Relaxed structures: Mg3BN3

In Mg3BN3, one B atom in 8 was replaced by Fe, As or Se. All runs used one cell of 56 atoms, in which the atoms and the lattice relaxed.

Mg3BN3 (P63/mmc), relaxed in SG4 (VASP):
{"group": "P6_3/mmc", "cell": {"a": 3.527, "c": 16.013}, "sites": [["B", "2a", 0, 0, 0], ["Mg", "2b", 0, 0, 0.25], ["Mg", "4f", "1/3", "2/3", 0.6226], ["N", "2d", "1/3", "2/3", 0.75], ["N", "4e", 0, 0, 0.0839]]}

Mg3BN3 (P63/mmc), relaxed in CAM-B3LYP (our DFT code):
{"group": "P6_3/mmc", "cell": {"a": 3.518, "c": 16.003}, "sites": [["B", "2a", 0, 0, 0], ["Mg", "2b", 0, 0, 0.25], ["Mg", "4f", "1/3", "2/3", 0.6233], ["N", "2d", "1/3", "2/3", 0.75], ["N", "4e", 0, 0, 0.083]]}

Fe substituting for B in Mg3BN3 (P63/mmc), 1 in 8, spin-polarized, relaxed in r2SCAN (our DFT code):
{"group": "P-3m1", "cell": {"a": 7.095, "c": 16.062}, "sites": [["B", "1b", 0, 0, 0.5], ["B", "3e", 0, 0.5, 0], ["B", "3f", 0, 0.5, 0.5], ["Fe", "1a", 0, 0, 0], ["Mg", "2c", 0, 0, 0.241], ["Mg", "2d", "1/3", "2/3", 0.622], ["Mg", "2d", "1/3", "2/3", 0.8789], ["Mg", "6i", 0.0016, 0.5008, 0.7502], ["Mg", "6i", 0.1658, 0.3316, 0.3779], ["Mg", "6i", 0.1687, 0.3373, 0.1213], ["N", "2c", 0, 0, 0.1068], ["N", "2c", 0, 0, 0.4167], ["N", "2d", "1/3", "2/3", 0.7501], ["N", "6i", 0.0001, 0.5, 0.9164], ["N", "6i", 0.0008, 0.5004, 0.5835], ["N", "6i", 0.1691, 0.3382, 0.2511]]}

Fe substituting for B in Mg3BN3 (P63/mmc), 1 in 8, spin-polarized, relaxed in PBEsol (our DFT code):
{"group": "P-3m1", "cell": {"a": 7.106, "c": 16.03}, "sites": [["B", "1b", 0, 0, 0.5], ["B", "3e", 0, 0.5, 0], ["B", "3f", 0, 0.5, 0.5], ["Fe", "1a", 0, 0, 0], ["Mg", "2c", 0, 0, 0.2428], ["Mg", "2d", "1/3", "2/3", 0.6218], ["Mg", "2d", "1/3", "2/3", 0.8778], ["Mg", "6i", 0.0009, 0.5005, 0.7492], ["Mg", "6i", 0.1655, 0.331, 0.3775], ["Mg", "6i", 0.171, 0.3421, 0.1219], ["N", "2c", 0, 0, 0.1047], ["N", "2c", 0, 0, 0.4161], ["N", "2d", "1/3", "2/3", 0.7496], ["N", "6i", 0.0002, 0.5001, 0.584], ["N", "6i", 0.0007, 0.5004, 0.9159], ["N", "6i", 0.1683, 0.3367, 0.2504]]}

Fe substituting for B in Mg3BN3 (P63/mmc), 1 in 8, spin-polarized, relaxed in r2SCAN+rVV10 (our DFT code) (doubtful):
{"group": "P-3m1", "cell": {"a": 7.067, "c": 16.158}, "sites": [["B", "1b", 0, 0, 0.5], ["B", "3e", 0, 0.5, 0], ["B", "3f", 0, 0.5, 0.5], ["Fe", "1a", 0, 0, 0], ["Mg", "2c", 0, 0, 0.2419], ["Mg", "2d", "1/3", "2/3", 0.6213], ["Mg", "2d", "1/3", "2/3", 0.8776], ["Mg", "6i", 0.0022, 0.5011, 0.7472], ["Mg", "6i", 0.1655, 0.3309, 0.3787], ["Mg", "6i", 0.1695, 0.3389, 0.1247], ["N", "2c", 0, 0, 0.1095], ["N", "2c", 0, 0, 0.4172], ["N", "2d", "1/3", "2/3", 0.7489], ["N", "6i", 0.0003, 0.5002, 0.0832], ["N", "6i", 0.001, 0.5005, 0.583], ["N", "6i", 0.1696, 0.3391, 0.253]]}

As substituting for B in Mg3BN3 (P63/mmc), 1 in 8, relaxed in r2SCAN (our DFT code):
56
Lattice="7.1042 -0.0118 0.0175 -3.5623 6.1465 -0.0175 0.0406 -0.0234 16.1299" pbc="T T T"
As -2.957 5.795 -0.005
B 1.752 3.076 0.072
N 3.578 -0.008 1.317
N 5.335 3.036 1.317
N 1.775 3.063 1.413
N 7.033 0.027 1.594
Mg 3.595 2.012 2.017
Mg -0.056 2.079 2.014
Mg 1.711 5.14 2.014
Mg -1.639 5.033 2.084
Mg -3.538 6.13 3.913
Mg 1.782 3.058 3.963
N 0.009 2.047 4.06
N 3.553 2.036 4.074
N -1.75 5.097 4.085
N 1.771 5.1 4.06
Mg 3.577 -0.006 4.198
Mg 5.333 3.036 4.198
Mg 0.043 2.019 6.093
Mg 3.512 2.06 6.122
Mg -1.803 5.128 6.106
Mg 1.812 5.085 6.093
N 3.566 -0.007 6.691
N 5.329 3.046 6.691
N 7.114 -0.02 6.764
N 1.775 3.063 6.81
B 3.565 -0.009 8.032
B 5.33 3.048 8.032
B 7.109 -0.017 8.1
B 1.771 3.065 8.149
N 3.558 -0.012 9.372
N 7.109 -0.017 9.437
N 5.329 3.056 9.372
N 1.769 3.066 9.49
Mg 1.781 0.977 10.03
Mg 5.334 1.008 10.049
Mg -0.039 4.11 10.015
Mg 3.584 4.1 10.03
Mg 1.759 3.072 11.907
Mg 3.558 -0.011 12.105
N 1.788 1.026 12.06
N 5.319 1.017 12.084
Mg 5.328 3.055 12.105
N -0.008 4.092 12.066
N 3.545 4.069 12.06
Mg 7.101 -0.013 12.176
Mg 5.293 1.032 14.143
Mg 1.826 1.1 14.073
Mg 3.5 4 14.073
Mg 0.016 4.078 14.126
N 7.032 0.027 14.621
N 3.554 0.004 14.759
N 5.313 3.052 14.759
N 1.767 3.067 14.859
B 3.572 -0.019 16.104
B 5.342 3.047 16.104

As substituting for B in Mg3BN3 (P63/mmc), 1 in 8, relaxed in PBEsol (our DFT code):
56
Lattice="7.0994 -0.0078 0.0222 -3.5564 6.1444 -0.0222 0.0511 -0.0295 16.1675" pbc="T T T"
As -2.918 5.774 -0.017
B 1.75 3.078 0.072
N 5.336 3.039 1.326
N 0.02 6.137 1.303
N 1.78 3.061 1.42
N 7.06 0.012 1.605
Mg 3.596 2.012 2.022
Mg -0.049 2.068 2.012
Mg 1.725 5.141 2.012
Mg -1.624 5.026 2.101
Mg -3.522 6.122 3.925
Mg 1.785 3.058 3.97
N 0.016 2.04 4.066
N 3.555 2.036 4.084
N -1.735 5.09 4.102
N 1.782 5.1 4.066
Mg 3.582 -0.005 4.21
Mg 5.336 3.033 4.21
Mg 0.05 2.015 6.105
Mg 3.513 2.06 6.138
Mg -1.789 5.122 6.124
Mg 1.821 5.082 6.105
N 3.573 -0.006 6.706
N 5.332 3.042 6.706
N 7.115 -0.019 6.78
N 1.777 3.063 6.822
B 3.571 -0.008 8.053
B 7.109 -0.016 8.123
B 5.334 3.044 8.053
B 1.774 3.065 8.168
N 3.563 -0.012 9.4
N 5.332 3.053 9.4
N 7.11 -0.016 9.467
N 1.773 3.065 9.515
Mg -0.036 4.109 10.037
Mg 1.786 0.976 10.051
Mg 5.336 1.008 10.079
Mg 3.588 4.098 10.051
Mg 1.761 3.072 11.934
Mg 3.56 -0.009 12.138
N 1.791 1.028 12.084
N 5.323 1.016 12.12
Mg 5.329 3.054 12.138
N -0.005 4.092 12.094
N 3.546 4.068 12.084
Mg 7.105 -0.013 12.204
Mg 1.824 1.106 14.102
Mg 3.496 4 14.102
Mg 5.299 1.029 14.187
Mg 0.017 4.079 14.158
N 7.044 0.022 14.659
N 3.548 0.007 14.792
N 5.309 3.057 14.792
N 1.764 3.07 14.89
B 3.562 -0.023 16.144
B 5.342 3.06 16.144

As substituting for B in Mg3BN3 (P63/mmc), 1 in 8, relaxed in SG4 (VASP):
56
Lattice="7.0797 -0.0075 0.0246 -3.5464 6.1275 -0.0246 0.0564 -0.0326 16.1527" pbc="T T T"
As -2.899 5.751 -0.022
B 1.745 3.07 0.076
N 5.322 3.03 1.323
N 0.022 6.119 1.298
N 1.777 3.051 1.421
N 7.048 0.008 1.612
Mg 3.589 2.006 2.022
Mg -0.048 2.061 2.011
Mg 1.723 5.127 2.011
Mg -1.616 5.011 2.102
Mg -3.509 6.104 3.921
Mg 1.781 3.049 3.962
N 0.017 2.033 4.062
N 3.546 2.03 4.081
N -1.728 5.075 4.1
N 1.779 5.085 4.062
Mg 3.573 -0.005 4.21
Mg 5.322 3.024 4.21
Mg 0.053 2.009 6.099
Mg 3.502 2.056 6.133
Mg -1.783 5.107 6.118
Mg 1.818 5.066 6.099
N 3.564 -0.006 6.7
N 5.318 3.033 6.7
N 7.095 -0.019 6.777
N 1.772 3.055 6.821
B 3.565 -0.009 8.045
B 5.322 3.034 8.045
B 7.092 -0.017 8.117
B 1.771 3.055 8.164
N 3.558 -0.014 9.39
N 5.322 3.042 9.39
N 7.094 -0.018 9.459
N 1.773 3.054 9.509
Mg 1.786 0.969 10.042
Mg -0.033 4.097 10.026
Mg 3.585 4.085 10.042
Mg 5.326 1.002 10.071
Mg 1.76 3.062 11.917
Mg 3.554 -0.011 12.129
N 1.79 1.023 12.072
N 5.312 1.01 12.11
Mg 5.318 3.044 12.129
N -0.002 4.078 12.081
N 3.541 4.054 12.072
Mg 7.09 -0.016 12.197
Mg 1.823 1.104 14.088
Mg 3.487 3.985 14.088
Mg 0.021 4.066 14.143
Mg 5.287 1.025 14.174
N 7.029 0.019 14.641
N 3.54 0.005 14.778
N 5.297 3.048 14.778
N 1.761 3.061 14.882
B 3.552 -0.026 16.129
B 5.33 3.053 16.129

As substituting for B in Mg3BN3 (P63/mmc), 1 in 8, relaxed in r2SCAN+rVV10 (our DFT code):
56
Lattice="7.0872 -0.0119 0.0195 -3.5539 6.1318 -0.0195 0.045 -0.026 16.1117" pbc="T T T"
As -2.945 5.778 -0.007
B 1.748 3.068 0.074
N 3.57 -0.008 1.316
N 5.323 3.028 1.316
N 1.772 3.054 1.416
N 7.021 0.024 1.596
Mg 3.588 2.006 2.015
Mg -0.055 2.073 2.011
Mg 1.709 5.128 2.011
Mg -1.634 5.021 2.083
Mg -3.529 6.115 3.909
Mg 1.779 3.051 3.956
N 0.01 2.041 4.055
N 3.545 2.031 4.07
N -1.745 5.085 4.08
N 1.768 5.087 4.055
Mg 3.569 -0.006 4.196
Mg 5.321 3.028 4.196
Mg 0.043 2.014 6.086
Mg 3.503 2.055 6.115
Mg -1.798 5.116 6.099
Mg 1.809 5.071 6.086
N 3.559 -0.007 6.682
N 5.317 3.038 6.682
N 7.097 -0.02 6.757
N 1.77 3.056 6.802
B 3.559 -0.01 8.023
B 5.32 3.039 8.023
B 7.094 -0.018 8.093
B 1.769 3.056 8.141
N 3.554 -0.014 9.364
N 7.096 -0.019 9.431
N 5.32 3.046 9.364
N 1.769 3.056 9.482
Mg 1.781 0.972 10.019
Mg 5.324 1.003 10.039
Mg -0.036 4.098 10.003
Mg 3.58 4.088 10.019
Mg 1.758 3.062 11.892
N 1.787 1.022 12.046
N 3.54 4.057 12.046
Mg 3.553 -0.013 12.095
N 5.31 1.012 12.072
Mg 5.319 3.046 12.095
N -0.005 4.08 12.053
Mg 7.088 -0.015 12.161
Mg 5.284 1.027 14.129
Mg 1.822 1.096 14.057
Mg 3.493 3.99 14.057
Mg 0.02 4.066 14.11
N 7.02 0.025 14.606
N 3.547 0.002 14.739
N 5.303 3.043 14.739
N 1.765 3.059 14.842
B 3.568 -0.022 16.085
B 5.334 3.037 16.085

As substituting for B in Mg3BN3 (P63/mmc), 1 in 8, relaxed in CAM-B3LYP (our DFT code):
56
Lattice="7.0743 -0.0128 0.0129 -3.5483 6.1201 -0.0129 0.0299 -0.0173 16.1266" pbc="T T T"
As -2.959 5.777 0.008
B 1.743 3.063 0.052
N 3.554 -0.004 1.316
N 5.305 3.028 1.316
N 1.756 3.055 1.382
N 6.979 0.039 1.569
Mg 3.565 2.011 2.026
Mg -0.062 2.075 2.029
Mg 1.696 5.119 2.029
Mg -1.638 5.014 2.095
Mg -3.534 6.11 3.911
Mg 1.764 3.05 3.99
N -0.001 2.043 4.063
N 3.529 2.031 4.073
N -1.752 5.08 4.083
N 1.754 5.082 4.063
Mg 3.554 -0.002 4.186
Mg 5.302 3.027 4.186
Mg 0.028 2.013 6.083
Mg 3.495 2.051 6.11
Mg -1.804 5.111 6.093
Mg 1.795 5.073 6.083
N 3.541 -0.003 6.708
N 5.297 3.038 6.708
N 7.078 -0.018 6.766
N 1.761 3.052 6.803
B 3.543 -0.007 8.038
B 5.302 3.039 8.038
B 7.075 -0.016 8.092
B 1.759 3.054 8.131
N 3.539 -0.012 9.368
N 7.077 -0.017 9.418
N 5.304 3.044 9.368
N 1.759 3.054 9.462
Mg 1.767 0.978 10.037
Mg -0.036 4.09 10.023
Mg 3.56 4.084 10.037
Mg 5.313 1.002 10.053
Mg 1.749 3.059 11.917
Mg 3.542 -0.01 12.083
N 1.779 1.022 12.055
N 5.295 1.012 12.077
Mg 5.303 3.041 12.083
N -0.011 4.076 12.064
N 3.528 4.052 12.055
Mg 7.069 -0.013 12.17
Mg 5.269 1.027 14.128
Mg 1.822 1.092 14.055
Mg 3.489 3.98 14.055
Mg 0.008 4.064 14.114
N 6.998 0.029 14.633
N 3.538 0.006 14.776
N 5.288 3.037 14.776
N 1.761 3.053 14.845
B 3.561 -0.012 16.11
B 5.315 3.026 16.11

As substituting for B in Mg3BN3 (P63/mmc), 1 in 8, relaxed in HSE06 (our DFT code):
56
Lattice="7.0987 -0.0104 0.0164 -3.5584 6.1425 -0.0164 0.038 -0.0219 16.1444" pbc="T T T"
As -2.948 5.788 -0.003
B 1.75 3.075 0.059
N 3.57 -0.005 1.321
N 5.327 3.039 1.321
N 1.769 3.064 1.398
N 7.029 0.027 1.58
Mg 3.584 2.017 2.022
Mg -0.056 2.077 2.019
Mg 1.712 5.138 2.019
Mg -1.636 5.03 2.095
Mg -3.536 6.127 3.92
Mg 1.776 3.06 3.983
N 0.006 2.046 4.064
N 3.547 2.038 4.078
N -1.749 5.095 4.091
N 1.769 5.1 4.064
Mg 3.572 -0.003 4.194
Mg 5.327 3.036 4.194
Mg 0.036 2.018 6.095
Mg 3.51 2.059 6.124
Mg -1.801 5.125 6.109
Mg 1.809 5.088 6.095
N 3.561 -0.004 6.708
N 5.322 3.046 6.708
N 7.107 -0.018 6.772
N 1.771 3.063 6.81
B 3.562 -0.007 8.045
B 5.325 3.047 8.045
B 7.103 -0.016 8.105
B 1.768 3.065 8.146
N 3.556 -0.011 9.383
N 7.104 -0.016 9.439
N 5.326 3.054 9.383
N 1.768 3.065 9.484
Mg 1.778 0.98 10.041
Mg -0.036 4.106 10.027
Mg 3.579 4.098 10.041
Mg 5.333 1.007 10.061
Mg 1.757 3.071 11.926
Mg 3.556 -0.009 12.106
N 1.787 1.027 12.068
N 5.317 1.016 12.096
Mg 5.325 3.053 12.106
N -0.009 4.091 12.077
N 3.543 4.067 12.068
Mg 7.098 -0.013 12.182
Mg 1.828 1.1 14.078
Mg 3.5 3.996 14.078
Mg 0.01 4.08 14.136
Mg 5.29 1.031 14.156
N 7.03 0.027 14.648
N 3.548 0.006 14.783
N 5.307 3.053 14.783
N 1.765 3.067 14.863
B 3.563 -0.017 16.126
B 5.334 3.051 16.126

Se substituting for B in Mg3BN3 (P63/mmc), 1 in 8, spin-polarized, relaxed in r2SCAN (our DFT code):
{"group": "C2", "cell": {"a": 12.273, "b": 7.106, "c": 16.13, "beta": 90.42}, "sites": [["B", "2a", 0, 0.4989, 0], ["B", "2a", 0, 0.9981, 0], ["B", "2b", 0, 0.5007, 0.5], ["B", "4c", 0.2495, 0.7479, 0.9955], ["B", "4c", 0.2495, 0.2472, 0.5041], ["Mg", "4c", 0.0015, 0.4994, 0.2452], ["Mg", "4c", 0.0024, 0.9988, 0.254], ["Mg", "4c", 0.082, 0.2467, 0.1211], ["Mg", "4c", 0.0855, 0.7507, 0.1221], ["Mg", "4c", 0.0857, 0.74, 0.3754], ["Mg", "4c", 0.094, 0.26, 0.3712], ["Mg", "4c", 0.1635, 0.5032, 0.624], ["Mg", "4c", 0.1644, 0.0041, 0.8781], ["Mg", "4c", 0.1661, 0.4917, 0.8788], ["Mg", "4c", 0.1681, 0.9898, 0.6255], ["Mg", "4c", 0.2469, 0.7473, 0.7613], ["Mg", "4c", 0.2479, 0.2485, 0.7464], ["N", "4c", 0.0003, 0.4986, 0.0831], ["N", "4c", 0.0007, 0.9984, 0.0829], ["N", "4c", 0.0019, 0.9844, 0.4016], ["N", "4c", 0.0036, 0.4994, 0.4168], ["N", "4c", 0.0858, 0.7471, 0.2481], ["N", "4c", 0.0863, 0.2507, 0.2467], ["N", "4c", 0.1648, 0.4976, 0.7517], ["N", "4c", 0.1657, 0.9982, 0.752], ["N", "4c", 0.2461, 0.7477, 0.5791], ["N", "4c", 0.247, 0.247, 0.5874], ["N", "4c", 0.2488, 0.7477, 0.9124], ["N", "4c", 0.2495, 0.248, 0.9215], ["Se", "2b", 0, 0.0975, 0.5]]}

Se substituting for B in Mg3BN3 (P63/mmc), 1 in 8, spin-polarized, relaxed in PBEsol (our DFT code):
{"group": "C2", "cell": {"a": 12.275, "b": 7.102, "c": 16.162, "beta": 90.5}, "sites": [["B", "2a", 0, 0.4987, 0], ["B", "2b", 0, 0.4996, 0.5], ["B", "2b", 0, 0.9981, 0.5], ["B", "4c", 0.2486, 0.2463, 0.0043], ["B", "4c", 0.2493, 0.7478, 0.4953], ["Mg", "4c", 0.0019, 0.4997, 0.7454], ["Mg", "4c", 0.0029, 0.9995, 0.7538], ["Mg", "4c", 0.0823, 0.2472, 0.6208], ["Mg", "4c", 0.0858, 0.7509, 0.6222], ["Mg", "4c", 0.0861, 0.741, 0.8758], ["Mg", "4c", 0.0951, 0.2601, 0.8707], ["Mg", "4c", 0.1628, 0.5029, 0.124], ["Mg", "4c", 0.1642, 0.0045, 0.3781], ["Mg", "4c", 0.1657, 0.4912, 0.3788], ["Mg", "4c", 0.1673, 0.9892, 0.1254], ["Mg", "4c", 0.2463, 0.7471, 0.2615], ["Mg", "4c", 0.2476, 0.2484, 0.246], ["N", "4c", 0.0005, 0.4991, 0.5834], ["N", "4c", 0.0009, 0.9985, 0.5832], ["N", "4c", 0.0028, 0.987, 0.9015], ["N", "4c", 0.0044, 0.4989, 0.9165], ["N", "4c", 0.0861, 0.7476, 0.7484], ["N", "4c", 0.087, 0.2511, 0.7463], ["N", "4c", 0.1643, 0.4974, 0.2517], ["N", "4c", 0.1652, 0.9981, 0.2519], ["N", "4c", 0.2454, 0.747, 0.0791], ["N", "4c", 0.2461, 0.2466, 0.0878], ["N", "4c", 0.2484, 0.7477, 0.412], ["N", "4c", 0.2495, 0.2479, 0.4214], ["Se", "2a", 0, 0.1021, 0]]}

Se substituting for B in Mg3BN3 (P63/mmc), 1 in 8, spin-polarized, relaxed in r2SCAN+rVV10 (our DFT code):
{"group": "C2", "cell": {"a": 12.243, "b": 7.089, "c": 16.111, "beta": 90.46}, "sites": [["B", "2a", 0, 0.499, 0], ["B", "2a", 0, 0.9979, 0], ["B", "2b", 0, 0.5008, 0.5], ["B", "4c", 0.2495, 0.7478, 0.9954], ["B", "4c", 0.2495, 0.2472, 0.5043], ["Mg", "4c", 0.0016, 0.4994, 0.2452], ["Mg", "4c", 0.0025, 0.9988, 0.2539], ["Mg", "4c", 0.0819, 0.2467, 0.1211], ["Mg", "4c", 0.0855, 0.7506, 0.1221], ["Mg", "4c", 0.0858, 0.7401, 0.3754], ["Mg", "4c", 0.0942, 0.2597, 0.3711], ["Mg", "4c", 0.1633, 0.5033, 0.624], ["Mg", "4c", 0.1645, 0.0042, 0.8781], ["Mg", "4c", 0.1661, 0.4915, 0.8788], ["Mg", "4c", 0.1679, 0.9896, 0.6255], ["Mg", "4c", 0.2468, 0.7473, 0.7615], ["Mg", "4c", 0.2478, 0.2485, 0.7462], ["N", "4c", 0.0003, 0.4986, 0.0832], ["N", "4c", 0.0006, 0.9983, 0.083], ["N", "4c", 0.0022, 0.9846, 0.4015], ["N", "4c", 0.0038, 0.4994, 0.4166], ["N", "4c", 0.0858, 0.7471, 0.2481], ["N", "4c", 0.0864, 0.2506, 0.2467], ["N", "4c", 0.1648, 0.4976, 0.7517], ["N", "4c", 0.1657, 0.9982, 0.752], ["N", "4c", 0.2459, 0.7476, 0.579], ["N", "4c", 0.2468, 0.247, 0.5877], ["N", "4c", 0.2488, 0.7477, 0.9121], ["N", "4c", 0.2496, 0.2479, 0.9215], ["Se", "2b", 0, 0.098, 0.5]]}

Se substituting for B in Mg3BN3 (P63/mmc), 1 in 8, spin-polarized, relaxed in CAM-B3LYP (our DFT code):
{"group": "C2", "cell": {"a": 12.216, "b": 7.077, "c": 16.126, "beta": 90.31}, "sites": [["B", "2a", 0, 0.5018, 0], ["B", "2b", 0, 0.4991, 0.5], ["B", "2b", 0, 0.9984, 0.5], ["B", "4c", 0.2496, 0.748, 0.4963], ["B", "4c", 0.2498, 0.2472, 0.0031], ["Mg", "4c", 0.0009, 0.4998, 0.745], ["Mg", "4c", 0.0017, 0.999, 0.7542], ["Mg", "4c", 0.0817, 0.2468, 0.6218], ["Mg", "4c", 0.0847, 0.7511, 0.6227], ["Mg", "4c", 0.0849, 0.7407, 0.8749], ["Mg", "4c", 0.0932, 0.2613, 0.8703], ["Mg", "4c", 0.1644, 0.5024, 0.1248], ["Mg", "4c", 0.1648, 0.0035, 0.3775], ["Mg", "4c", 0.1664, 0.4926, 0.3783], ["Mg", "4c", 0.169, 0.9901, 0.1266], ["Mg", "4c", 0.2474, 0.7475, 0.2608], ["Mg", "4c", 0.2487, 0.2484, 0.2478], ["N", "4c", 0, 0.4987, 0.5825], ["N", "4c", 0.0004, 0.9988, 0.5823], ["N", "4c", 0.0004, 0.9833, 0.9037], ["N", "4c", 0.0028, 0.4997, 0.9173], ["N", "4c", 0.085, 0.7474, 0.7482], ["N", "4c", 0.0856, 0.2509, 0.7468], ["N", "4c", 0.1655, 0.4977, 0.2518], ["N", "4c", 0.1664, 0.9983, 0.2522], ["N", "4c", 0.2473, 0.7478, 0.0795], ["N", "4c", 0.2479, 0.2466, 0.0857], ["N", "4c", 0.2492, 0.7477, 0.4138], ["N", "4c", 0.2497, 0.2483, 0.4213], ["Se", "2a", 0, 0.097, 0]]}

Se substituting for B in Mg3BN3 (P63/mmc), 1 in 8, spin-polarized, relaxed in HSE06 (our DFT code):
{"group": "C2", "cell": {"a": 12.266, "b": 7.101, "c": 16.141, "beta": 90.37}, "sites": [["B", "2a", 0, 0.4998, 0], ["B", "2b", 0, 0.4993, 0.5], ["B", "2b", 0, 0.9983, 0.5], ["B", "4c", 0.2493, 0.2468, 0.0035], ["B", "4c", 0.2494, 0.748, 0.496], ["Mg", "4c", 0.0013, 0.4997, 0.7453], ["Mg", "4c", 0.0021, 0.9993, 0.7538], ["Mg", "4c", 0.082, 0.2471, 0.6213], ["Mg", "4c", 0.0851, 0.751, 0.6224], ["Mg", "4c", 0.0854, 0.7407, 0.8755], ["Mg", "4c", 0.0939, 0.2608, 0.8707], ["Mg", "4c", 0.1638, 0.5024, 0.1243], ["Mg", "4c", 0.1646, 0.0038, 0.3779], ["Mg", "4c", 0.1661, 0.4921, 0.3786], ["Mg", "4c", 0.1684, 0.9901, 0.1259], ["Mg", "4c", 0.247, 0.7474, 0.2609], ["Mg", "4c", 0.2483, 0.2484, 0.2472], ["N", "4c", 0.0002, 0.4989, 0.5829], ["N", "4c", 0.0006, 0.9987, 0.5827], ["N", "4c", 0.0014, 0.9847, 0.9033], ["N", "4c", 0.0033, 0.4993, 0.917], ["N", "4c", 0.0854, 0.7476, 0.7483], ["N", "4c", 0.0861, 0.251, 0.7466], ["N", "4c", 0.165, 0.4976, 0.2518], ["N", "4c", 0.1659, 0.9983, 0.2521], ["N", "4c", 0.2465, 0.7475, 0.0795], ["N", "4c", 0.2473, 0.2466, 0.0865], ["N", "4c", 0.2488, 0.7478, 0.4131], ["N", "4c", 0.2497, 0.2482, 0.4212], ["Se", "2a", 0, 0.0989, 0]]}
